Relaxed structures: RhPt

Biaxial strain was applied to RhPt in the (110) plane. Positive strain is tensile. Indices refer to the conventional cell of the ordered crystal (P4/mmm). On the cubic axes of the simpler crystal in which Rh and Pt aren't told apart, (110) is of the type {100}. The atoms and the rest of the lattice relaxed, so that the only stress is the imposed one.

RhPt (P4/mmm), -1.6% biaxial strain in the (110) plane, relaxed in PBEsol (VASP):
{"group": "Cmmm", "cell": {"a": 3.789, "b": 3.918, "c": 3.781}, "sites": [["Pt", "2c", 0, 0.5, 0.5], ["Rh", "2a", 0, 0, 0]]}

RhPt (P4/mmm), -0.8% biaxial strain in the (110) plane, relaxed in PBEsol (VASP):
{"group": "Cmmm", "cell": {"a": 3.82, "b": 3.885, "c": 3.812}, "sites": [["Pt", "2c", 0, 0.5, 0.5], ["Rh", "2a", 0, 0, 0]]}

RhPt (P4/mmm), +0.8% biaxial strain in the (110) plane, relaxed in PBEsol (VASP):
{"group": "Cmmm", "cell": {"a": 3.816, "b": 3.881, "c": 3.873}, "sites": [["Pt", "2c", 0, 0.5, 0.5], ["Rh", "2a", 0, 0, 0]]}

RhPt (P4/mmm), +1.6% biaxial strain in the (110) plane, relaxed in PBEsol (VASP):
{"group": "Cmmm", "cell": {"a": 3.782, "b": 3.912, "c": 3.904}, "sites": [["Pt", "2c", 0, 0.5, 0.5], ["Rh", "2a", 0, 0, 0]]}

RhPt (P4/mmm), +1.6% biaxial strain in the (110) plane, other dimensions held, relaxed in PBEsol (VASP):
{"group": "Cmmm", "cell": {"a": 3.85, "b": 3.912, "c": 3.904}, "sites": [["Pt", "2c", 0, 0.5, 0.5], ["Rh", "2a", 0, 0, 0]]}
